Relaxed structures: RhSi3As2

In RhSi3As2, one Rh atom in 6 (site 1 of 2) was replaced by Ni, Ru or Ir. All runs used one cell of 36 atoms, in which the atoms and the lattice relaxed.

RhSi3As2 (P1), relaxed in r2SCAN:
36
Lattice="7.1488 -5.3682 0.0017 -4.8393 0.9377 -7.6811 8.5875 5.3614 0" pbc="T T T"
Rh 0.412 0.928 -7.679
Rh 5.657 0.926 -7.678
Rh 3.754 6.292 -7.679
Si -0.389 -1.209 -7.103
Si 4.856 -1.212 -7.102
Si 2.953 4.154 -7.103
Si -1.281 2.129 -6.448
Si 3.964 2.126 -6.448
Si 9.21 2.124 -6.447
Si -3.174 0.816 -6.04
Si 2.071 0.813 -6.04
Si 7.316 0.811 -6.039
As 3.185 -1.174 -5.393
As 8.431 -1.177 -5.393
As 6.527 4.189 -5.394
Rh 0.421 1.883 -4.752
Rh 5.666 1.881 -4.751
Rh 10.912 1.878 -4.751
Si -0.508 -0.124 -3.974
Si 4.738 -0.126 -3.973
Si 9.983 -0.129 -3.973
As 5.874 -2.118 -3.378
As 3.971 3.247 -3.379
As 9.216 3.245 -3.379
Si 3.95 -3.503 -2.925
Si 2.047 1.863 -2.926
Si 7.292 1.861 -2.925
As 3.428 0.117 -1.967
As 8.674 0.115 -1.967
As 13.919 0.112 -1.966
Si 1.54 -1.263 -1.344
Si 6.785 -1.265 -1.343
Si 12.03 -1.267 -1.343
As 6.196 2.206 -0.85
As 8.1 -3.16 -0.849
As 11.442 2.204 -0.849

RhSi3As2 (P1), relaxed in PBEsol:
36
Lattice="7.1429 -5.3346 0.0046 -4.83 0.943 -7.5919 8.5812 5.329 -0.0141" pbc="T T T"
Si -0.379 -1.171 -7.016
Si 4.862 -1.173 -7.019
Si 2.961 4.159 -7.027
Si -1.278 2.137 -6.381
Si 3.963 2.135 -6.384
Si 9.204 2.133 -6.388
Si -3.164 0.819 -5.972
Si 2.078 0.817 -5.975
Si 7.319 0.815 -5.978
As 3.168 -1.176 -5.328
As 8.41 -1.178 -5.331
As 6.508 4.155 -5.339
Rh 0.423 1.883 -4.709
Rh 5.664 1.881 -4.712
Rh 10.905 1.879 -4.715
Si -0.496 -0.116 -3.936
Si 4.745 -0.118 -3.939
Si 9.987 -0.119 -3.942
As 5.885 -2.117 -3.357
As 3.984 3.216 -3.364
As 9.225 3.214 -3.367
Si 3.949 -3.485 -2.906
Si 2.047 1.848 -2.914
Si 7.288 1.846 -2.917
As 3.446 0.106 -1.925
As 8.688 0.104 -1.928
As 13.929 0.102 -1.932
Si 1.531 -1.245 -1.31
Si 6.772 -1.247 -1.313
Si 12.014 -1.249 -1.316
As 8.089 -3.15 -0.832
As 6.188 2.182 -0.839
As 11.429 2.181 -0.843
Rh 7.135 -5.32 0
Rh 5.234 0.013 -0.008
Rh 10.475 0.011 -0.011

RhSi3As2 (P1), relaxed in r2SCAN+rVV10:
36
Lattice="7.1382 -5.3582 0.0032 -4.8303 0.9404 -7.6508 8.5689 5.3436 -0.0024" pbc="T T T"
Si -0.387 -1.201 -7.075
Si 4.849 -1.206 -7.075
Si 2.946 4.147 -7.078
Si -1.28 2.129 -6.425
Si 3.956 2.124 -6.425
Si 9.191 2.119 -6.425
Si -3.168 0.815 -6.016
Si 2.068 0.81 -6.015
Si 7.303 0.805 -6.015
As 3.177 -1.174 -5.371
As 8.412 -1.179 -5.37
As 6.51 4.175 -5.373
Rh 0.42 1.88 -4.735
Rh 5.656 1.876 -4.734
Rh 10.891 1.871 -4.734
Si -0.505 -0.122 -3.957
Si 4.731 -0.127 -3.957
Si 9.966 -0.132 -3.956
As 5.868 -2.117 -3.369
As 3.966 3.237 -3.372
As 9.202 3.232 -3.371
Si 3.946 -3.496 -2.914
Si 2.043 1.858 -2.917
Si 7.279 1.853 -2.917
As 3.426 0.115 -1.954
As 8.661 0.11 -1.954
As 13.897 0.105 -1.954
Si 1.536 -1.259 -1.336
Si 6.771 -1.264 -1.335
Si 12.007 -1.269 -1.335
As 8.084 -3.157 -0.845
As 6.181 2.196 -0.848
As 11.417 2.191 -0.847
Rh 5.238 -0.008 0
Rh 10.474 -0.013 0
Rh 8.572 5.34 -0.003

Ni substituting for Rh (site 1 of 2) in RhSi3As2 (P1), 1 in 6, relaxed in r2SCAN:
36
Lattice="7.0906 -5.3555 -0.0055 -4.804 0.9198 -7.7369 8.5093 5.3376 0.0197" pbc="T T T"
Rh 0.406 0.897 -7.726
Rh 5.597 0.896 -7.723
Si 4.793 -1.248 -7.159
Si 2.935 4.17 -7.168
Si -0.334 -1.259 -7.145
Si 9.229 2.033 -6.514
Si -1.307 2.075 -6.513
Si 3.939 2.13 -6.488
Si -3.255 0.807 -6.099
Si 2.049 0.809 -6.08
Si 7.275 0.807 -6.089
As 3.151 -1.185 -5.425
As 8.371 -1.182 -5.44
As 6.451 4.159 -5.45
Rh 0.394 1.87 -4.79
Rh 5.622 1.869 -4.777
Rh 10.83 1.875 -4.685
Si -0.534 -0.124 -4.012
Si 4.699 -0.134 -4.002
Si 9.897 -0.141 -3.981
As 5.833 -2.113 -3.399
As 3.931 3.221 -3.38
As 9.125 3.247 -3.348
Si 3.921 -3.487 -2.917
Si 2.004 1.837 -2.938
Si 7.222 1.848 -2.924
As 3.404 0.111 -1.979
As 8.599 0.088 -1.968
As 13.788 0.115 -1.975
Si 6.712 -1.286 -1.352
Si 1.525 -1.251 -1.327
Si 11.916 -1.271 -1.345
As 7.99 -3.213 -0.848
As 6.146 2.202 -0.84
As 11.347 2.188 -0.809
Ni 0.013 -0.019 -0.101

Ni substituting for Rh (site 1 of 2) in RhSi3As2 (P1), 1 in 6, relaxed in PBEsol:
36
Lattice="7.0857 -5.3232 0.0014 -4.7957 0.9306 -7.6434 8.5047 5.3072 0.002" pbc="T T T"
Rh 5.584 0.927 -7.639
Si -0.319 -1.216 -7.051
Si 4.797 -1.208 -7.073
Si 2.95 4.188 -7.094
Si 9.228 2.048 -6.453
Si -1.309 2.085 -6.445
Si 3.938 2.151 -6.424
Si -3.25 0.809 -6.041
Si 2.059 0.821 -6.012
Si 7.281 0.817 -6.026
As 3.133 -1.182 -5.356
As 8.355 -1.18 -5.378
As 6.431 4.132 -5.397
Rh 0.393 1.876 -4.749
Rh 5.621 1.871 -4.737
Rh 10.822 1.879 -4.65
Si -0.524 -0.109 -3.97
Si 4.707 -0.122 -3.964
Si 9.906 -0.132 -3.946
As 5.843 -2.106 -3.374
As 3.946 3.191 -3.363
As 9.133 3.221 -3.336
Si 3.92 -3.468 -2.889
Si 2.001 1.824 -2.926
Si 7.218 1.831 -2.915
As 3.421 0.104 -1.933
As 8.615 0.078 -1.929
As 13.804 0.112 -1.925
Si 6.702 -1.267 -1.32
Si 11.905 -1.254 -1.313
Si 1.516 -1.232 -1.285
As 7.975 -3.205 -0.828
As 6.142 2.178 -0.829
As 11.334 2.166 -0.796
Ni -0.002 0.003 -0.107
Rh 5.194 0 0.001

Ni substituting for Rh (site 1 of 2) in RhSi3As2 (P1), 1 in 6, relaxed in r2SCAN+rVV10:
36
Lattice="7.0783 -5.3451 -0.0036 -4.794 0.923 -7.709 8.4898 5.3209 0.0165" pbc="T T T"
Rh 0.402 0.902 -7.7
Rh 5.582 0.899 -7.697
Si -0.331 -1.251 -7.118
Si 4.783 -1.241 -7.133
Si 2.93 4.167 -7.145
Si 9.213 2.03 -6.493
Si -1.309 2.075 -6.492
Si 3.929 2.131 -6.468
Si -3.253 0.806 -6.081
Si 2.046 0.808 -6.058
Si 7.264 0.805 -6.068
As 3.141 -1.184 -5.403
As 8.352 -1.183 -5.419
As 6.432 4.147 -5.432
Rh 0.392 1.869 -4.775
Rh 5.611 1.865 -4.763
Rh 10.807 1.871 -4.667
Si -0.532 -0.122 -3.997
Si 4.693 -0.134 -3.988
Si 9.881 -0.143 -3.966
As 5.826 -2.109 -3.389
As 3.926 3.21 -3.373
As 9.107 3.235 -3.341
Si 3.916 -3.48 -2.905
Si 2 1.831 -2.931
Si 7.207 1.839 -2.916
As 3.401 0.109 -1.967
As 8.586 0.083 -1.957
As 13.765 0.109 -1.964
Si 6.698 -1.285 -1.344
Si 11.892 -1.272 -1.338
Si 1.52 -1.247 -1.32
As 7.971 -3.211 -0.843
As 6.131 2.192 -0.837
As 11.321 2.176 -0.806
Ni 0.008 -0.016 -0.107

Ru substituting for Rh (site 1 of 2) in RhSi3As2 (P1), 1 in 6, relaxed in r2SCAN:
36
Lattice="7.1043 -5.405 0.0022 -4.8107 0.9428 -7.7243 8.5005 5.3535 0.0184" pbc="T T T"
Rh 0.389 0.912 -7.715
Ru 10.769 0.907 -7.7
Si -0.405 -1.227 -7.14
Si 4.823 -1.239 -7.14
Si 2.918 4.16 -7.148
Si -1.271 2.136 -6.468
Si 3.922 2.127 -6.481
Si 9.13 2.11 -6.493
Si -3.176 0.802 -6.106
Si 2.037 0.787 -6.065
Si 7.238 0.779 -6.051
As 3.165 -1.198 -5.419
As 8.361 -1.223 -5.41
As 6.452 4.184 -5.404
Rh 0.415 1.874 -4.764
Rh 5.608 1.867 -4.766
Rh 10.812 1.851 -4.754
Si 9.899 -0.16 -3.98
Si -0.505 -0.148 -3.988
Si 4.7 -0.144 -3.978
As 5.838 -2.141 -3.387
As 9.144 3.221 -3.384
As 3.932 3.251 -3.384
Si 3.92 -3.547 -2.939
Si 7.218 1.844 -2.921
Si 2.02 1.852 -2.919
As 3.398 0.091 -1.976
As 8.601 0.092 -1.97
As 13.831 0.072 -1.953
Si 1.481 -1.267 -1.339
Si 6.731 -1.296 -1.342
Si 11.937 -1.309 -1.344
As 8.035 -3.2 -0.835
As 6.128 2.187 -0.839
As 11.33 2.189 -0.849
Rh 10.414 -0.034 0.013

Ru substituting for Rh (site 1 of 2) in RhSi3As2 (P1), 1 in 6, relaxed in PBEsol:
36
Lattice="7.1116 -5.3545 0.0014 -4.811 0.9389 -7.6199 8.5283 5.3285 0.0009" pbc="T T T"
Si 2.941 4.168 -7.056
Si -0.399 -1.186 -7.038
Si 4.848 -1.191 -7.049
Si -1.269 2.133 -6.389
Si 3.935 2.136 -6.406
Si 9.149 2.122 -6.414
Si -3.167 0.803 -6.029
Si 2.057 0.795 -5.992
Si 7.265 0.793 -5.977
As 3.161 -1.198 -5.35
As 8.362 -1.213 -5.34
As 6.456 4.153 -5.341
Rh 0.42 1.872 -4.713
Rh 5.623 1.876 -4.718
Rh 10.842 1.867 -4.721
Si 9.932 -0.134 -3.951
Si -0.496 -0.137 -3.946
Si 4.718 -0.127 -3.94
As 5.862 -2.131 -3.359
As 3.959 3.221 -3.359
As 9.184 3.201 -3.37
Si 3.927 -3.518 -2.923
Si 2.034 1.836 -2.909
Si 7.244 1.841 -2.914
As 3.427 0.083 -1.93
As 8.643 0.096 -1.932
As 13.881 0.085 -1.921
Si 6.745 -1.263 -1.315
Si 11.959 -1.266 -1.319
Si 1.48 -1.245 -1.305
As 8.053 -3.175 -0.823
As 6.147 2.17 -0.829
As 11.36 2.179 -0.847
Ru 7.078 -5.317 -0.006
Rh 5.202 -0.002 -0.003
Rh 10.426 0.004 -0.003

Ru substituting for Rh (site 1 of 2) in RhSi3As2 (P1), 1 in 6, relaxed in r2SCAN+rVV10:
36
Lattice="7.0892 -5.3988 0.0044 -4.7994 0.9463 -7.6964 8.4748 5.3373 0.0176" pbc="T T T"
Ru 10.739 0.902 -7.672
Si -0.402 -1.219 -7.115
Si 4.812 -1.235 -7.114
Si 2.907 4.154 -7.123
Si 3.908 2.126 -6.46
Si 9.105 2.107 -6.469
Si -1.27 2.141 -6.447
Si -3.167 0.801 -6.083
Si 2.03 0.782 -6.043
Si 7.219 0.772 -6.028
As 3.153 -1.199 -5.397
As 8.335 -1.227 -5.387
As 6.429 4.169 -5.383
Rh 10.782 1.843 -4.736
Rh 0.412 1.871 -4.748
Rh 5.591 1.862 -4.749
Si 9.875 -0.165 -3.963
Si -0.5 -0.147 -3.972
Si 4.689 -0.147 -3.962
As 5.828 -2.141 -3.378
As 3.923 3.241 -3.376
As 9.123 3.209 -3.375
Si 3.913 -3.543 -2.928
Si 2.012 1.847 -2.91
Si 7.198 1.835 -2.912
As 3.392 0.089 -1.963
As 8.582 0.087 -1.956
As 13.798 0.063 -1.94
Si 1.477 -1.265 -1.33
Si 6.712 -1.298 -1.334
Si 11.905 -1.313 -1.336
As 8.012 -3.199 -0.831
As 6.106 2.177 -0.835
As 11.296 2.175 -0.844
Rh 5.182 -0.028 0.007
Rh 10.384 -0.036 0.011

Ir substituting for Rh (site 1 of 2) in RhSi3As2 (P1), 1 in 6, relaxed in r2SCAN:
36
Lattice="7.1427 -5.3626 -0.0037 -4.8338 0.9309 -7.6901 8.5857 5.3632 -0.0001" pbc="T T T"
Rh 0.415 0.923 -7.687
Rh 5.656 0.928 -7.688
Si -0.391 -1.215 -7.117
Si 4.861 -1.209 -7.106
Si 2.94 4.156 -7.101
Si 3.964 2.131 -6.455
Si 9.202 2.115 -6.477
Si -1.268 2.13 -6.445
Si -3.156 0.814 -6.054
Si 2.074 0.813 -6.048
Si 7.309 0.812 -6.04
As 3.186 -1.174 -5.401
As 8.421 -1.174 -5.393
As 6.527 4.186 -5.408
Rh 0.428 1.878 -4.752
Rh 5.663 1.882 -4.755
Rh 10.91 1.877 -4.763
Si -0.504 -0.134 -3.994
Si 4.735 -0.125 -3.979
Si 9.976 -0.125 -3.975
As 5.872 -2.118 -3.383
As 3.974 3.249 -3.378
As 9.216 3.237 -3.401
Si 3.946 -3.501 -2.932
Si 2.052 1.862 -2.927
Si 7.287 1.862 -2.927
As 3.432 0.117 -1.973
As 8.668 0.115 -1.968
As 13.928 0.104 -1.986
Si 1.534 -1.254 -1.377
Si 6.776 -1.264 -1.345
Si 12.023 -1.26 -1.345
As 8.102 -3.152 -0.851
As 11.432 2.213 -0.858
As 6.192 2.207 -0.848
Ir 8.596 5.352 -0.003

Ir substituting for Rh (site 1 of 2) in RhSi3As2 (P1), 1 in 6, relaxed in PBEsol:
36
Lattice="7.139 -5.3297 0.0011 -4.8266 0.938 -7.6029 8.5846 5.3348 -0.0157" pbc="T T T"
Si -0.383 -1.174 -7.031
Si 4.868 -1.166 -7.023
Si 2.947 4.16 -7.025
Si -1.266 2.142 -6.38
Si 3.964 2.141 -6.393
Si 9.199 2.133 -6.412
Si -3.145 0.82 -5.983
Si 2.082 0.819 -5.985
Si 7.316 0.821 -5.981
As 6.511 4.156 -5.355
As 3.17 -1.174 -5.335
As 8.402 -1.172 -5.329
Rh 0.43 1.88 -4.71
Rh 5.663 1.886 -4.717
Rh 10.909 1.883 -4.729
Si -0.491 -0.125 -3.959
Si 4.747 -0.114 -3.946
Si 9.985 -0.111 -3.946
As 5.884 -2.115 -3.361
As 3.987 3.221 -3.365
As 9.227 3.211 -3.392
Si 3.946 -3.484 -2.914
Si 2.054 1.848 -2.915
Si 7.287 1.851 -2.919
As 13.942 0.096 -1.958
As 3.452 0.107 -1.932
As 8.686 0.109 -1.93
Si 1.53 -1.24 -1.346
Si 6.769 -1.243 -1.315
Si 12.013 -1.238 -1.319
As 11.427 2.191 -0.852
As 8.096 -3.139 -0.833
As 6.184 2.185 -0.838
Ir 7.137 -5.322 -0.006
Rh 5.233 0.016 -0.006
Rh 10.474 0.023 -0.011

Ir substituting for Rh (site 1 of 2) in RhSi3As2 (P1), 1 in 6, relaxed in r2SCAN+rVV10:
36
Lattice="7.1338 -5.3518 -0.0011 -4.826 0.935 -7.6589 8.5713 5.3474 -0.0044" pbc="T T T"
Rh 0.411 0.93 -7.658
Rh 5.645 0.933 -7.66
Si -0.39 -1.205 -7.087
Si 4.854 -1.201 -7.078
Si 2.935 4.151 -7.075
Si 9.187 2.115 -6.453
Si -1.268 2.132 -6.422
Si 3.957 2.132 -6.433
Si -3.15 0.815 -6.029
Si 2.073 0.813 -6.024
Si 7.3 0.81 -6.017
As 3.178 -1.171 -5.377
As 8.406 -1.173 -5.369
As 6.512 4.174 -5.387
Rh 0.427 1.878 -4.735
Rh 5.654 1.88 -4.739
Rh 10.894 1.874 -4.748
Si -0.5 -0.131 -3.977
Si 4.732 -0.124 -3.963
Si 9.964 -0.125 -3.959
As 5.867 -2.115 -3.373
As 3.97 3.24 -3.371
As 9.204 3.226 -3.395
Si 3.944 -3.493 -2.92
Si 2.05 1.857 -2.918
Si 7.277 1.856 -2.919
As 3.431 0.115 -1.96
As 8.659 0.113 -1.956
As 13.911 0.098 -1.976
Si 1.532 -1.251 -1.369
Si 6.766 -1.261 -1.337
Si 12.006 -1.259 -1.337
As 11.412 2.201 -0.856
As 8.088 -3.148 -0.846
As 6.179 2.197 -0.846
Ir 0.007 -0.007 -0.005
